Relaxed structures: WMoSe3Te

One point defect at a time was put into WMoSe3Te: W-on-Mo antisite (site 1 of 2); W vacancy (next to 4 Se and 2 Te); Se interstitial. The perfect cell has 24 atoms. Its lattice was held, and the atoms relaxed.

WMoSe3Te (Pmm2), relaxed in r2SCAN+rVV10:
{"group": "Pmm2", "cell": {"a": 3.363, "b": 13.471, "c": 5.816}, "sites": [["Mo", "1a", 0, 0, 0.6662], ["Mo", "1c", 0.5, 0, 0.1654], ["Se", "2g", 0, 0.1215, 0.333], ["Se", "2g", 0, 0.3761, 0.6691], ["Se", "2h", 0.5, 0.1219, 0.8318], ["Te", "2h", 0.5, 0.3632, 0.1661], ["W", "1b", 0, 0.5, 0.344], ["W", "1d", 0.5, 0.5, 0.8245]]}

A neutral W-on-Mo antisite (site 1 of 2) in WMoSe3Te (Pmm2), 24-atom cell, relaxed in r2SCAN+rVV10:
{"group": "Amm2", "cell": {"a": 13.471, "b": 6.726, "c": 11.632}, "sites": [["Mo", "2a", 0, 0, 0.1676], ["Mo", "4d", 0, 0.2491, 0.4171], ["Se", "4c", 0.1215, 0, 0.8334], ["Se", "4c", 0.1218, 0, 0.3336], ["Se", "4c", 0.3761, 0, 0.6654], ["Se", "4c", 0.3761, 0, 0.1654], ["Se", "8f", 0.1219, 0.2496, 0.5843], ["Te", "8f", 0.3632, 0.25, 0.4168], ["W", "2a", 0, 0, 0.667], ["W", "2b", 0.5, 0, 0.3279], ["W", "2b", 0.5, 0, 0.8279], ["W", "4e", 0.5, 0.25, 0.0876]]}

A neutral W-on-Mo antisite (site 1 of 2) in WMoSe3Te (Pmm2), 24-atom cell, relaxed in rVV10:
{"group": "Amm2", "cell": {"a": 13.504, "b": 6.832, "c": 11.818}, "sites": [["Mo", "2a", 0, 0, 0.1675], ["Mo", "4d", 0, 0.2491, 0.4171], ["Se", "4c", 0.1233, 0, 0.8333], ["Se", "4c", 0.1236, 0, 0.3335], ["Se", "4c", 0.374, 0, 0.1655], ["Se", "4c", 0.374, 0, 0.6655], ["Se", "8f", 0.1238, 0.2497, 0.5843], ["Te", "8f", 0.3612, 0.25, 0.4169], ["W", "2a", 0, 0, 0.6668], ["W", "2b", 0.5, 0, 0.3279], ["W", "2b", 0.5, 0, 0.8279], ["W", "4e", 0.5, 0.25, 0.0878]]}

A neutral W vacancy (next to 4 Se and 2 Te) in WMoSe3Te (Pmm2), 24-atom cell, relaxed in r2SCAN+rVV10:
{"group": "Amm2", "cell": {"a": 13.471, "b": 6.726, "c": 11.632}, "sites": [["Mo", "2a", 0, 0, 0.168], ["Mo", "2a", 0, 0, 0.668], ["Mo", "4d", 0, 0.2495, 0.4179], ["Se", "4c", 0.1214, 0, 0.835], ["Se", "4c", 0.122, 0, 0.3345], ["Se", "8f", 0.1218, 0.2498, 0.5846], ["Se", "8f", 0.369, 0.2457, 0.4123], ["Te", "4c", 0.3641, 0, 0.6786], ["Te", "4c", 0.3772, 0, 0.1634], ["W", "2b", 0.5, 0, 0.3542], ["W", "4e", 0.5, 0.223, 0.5627]]}

A neutral W vacancy (next to 4 Se and 2 Te) in WMoSe3Te (Pmm2), 24-atom cell, relaxed in rVV10:
{"group": "Amm2", "cell": {"a": 13.504, "b": 6.832, "c": 11.818}, "sites": [["Mo", "2a", 0, 0, 0.1679], ["Mo", "2a", 0, 0, 0.668], ["Mo", "4d", 0, 0.2493, 0.4178], ["Se", "4c", 0.1232, 0, 0.8351], ["Se", "4c", 0.124, 0, 0.3345], ["Se", "8f", 0.1236, 0.2498, 0.5845], ["Se", "8f", 0.3675, 0.2454, 0.4128], ["Te", "4c", 0.3605, 0, 0.6783], ["Te", "4c", 0.3755, 0, 0.1629], ["W", "2b", 0.5, 0, 0.3534], ["W", "4e", 0.5, 0.2205, 0.5634]]}

A neutral Se interstitial in WMoSe3Te (Pmm2), 24-atom cell, relaxed in r2SCAN+rVV10 (doubtful: the cells may differ in a second way, such as a distortion that only some of them made, so their differences needn't come from the stated change):
25
Lattice="-3.363 0 -5.8161 3.363 0 -5.8161 0 -13.4709 0" pbc="T T T"
Se -0.009 -1.862 -10.71
Se -0.009 -12.222 -10.64
W -0.009 -6.486 -8.679
Mo -0.009 -0.317 -8.707
Se -1.66 -12.09 -7.781
Se 1.641 -12.09 -7.781
Se -1.712 -1.891 -7.748
Se 1.694 -1.891 -7.748
Se -0.009 -8.151 -6.78
Se -0.009 -4.784 -6.806
W -1.631 -6.439 -5.844
W 1.613 -6.439 -5.844
Mo -1.66 -0.25 -5.843
Mo 1.641 -0.25 -5.843
Se -0.009 -12.048 -4.863
Se -0.009 -1.86 -4.862
Te -1.673 -8.327 -3.89
Te 1.655 -8.327 -3.89
Te -1.716 -4.618 -3.893
Te 1.697 -4.618 -3.893
W -0.009 -6.411 -2.936
Mo -0.009 -0.237 -2.921
Se -0.009 -7.902 -0.999
Se -0.009 -4.825 -0.966
Se -0.009 -10.093 -0.226

A neutral Se interstitial in WMoSe3Te (Pmm2), 24-atom cell, relaxed in rVV10 (doubtful: the cells may differ in a second way, such as a distortion that only some of them made, so their differences needn't come from the stated change):
25
Lattice="-3.4162 0 -5.909 3.4162 0 -5.909 0 -13.5038 0" pbc="T T T"
Se -0.009 -1.881 -10.865
Se -0.009 -12.247 -10.774
W -0.009 -6.511 -8.832
Mo -0.009 -0.324 -8.817
Se -1.683 -12.089 -7.885
Se 1.664 -12.089 -7.885
Se -1.744 -1.916 -7.85
Se 1.725 -1.916 -7.85
Se -0.009 -8.212 -6.906
Se -0.009 -4.767 -6.934
W -1.643 -6.455 -5.952
W 1.625 -6.455 -5.952
Mo -1.681 -0.246 -5.918
Mo 1.663 -0.246 -5.918
Se -0.009 -12.042 -4.922
Se -0.009 -1.879 -4.921
Te -1.7 -8.385 -3.972
Te 1.681 -8.385 -3.972
Te -1.747 -4.608 -3.971
Te 1.728 -4.608 -3.971
W -0.009 -6.427 -3.021
Mo -0.009 -0.23 -2.949
Se -0.009 -7.915 -1.042
Se -0.009 -4.822 -1.003
Se -0.009 -10.128 -0.25
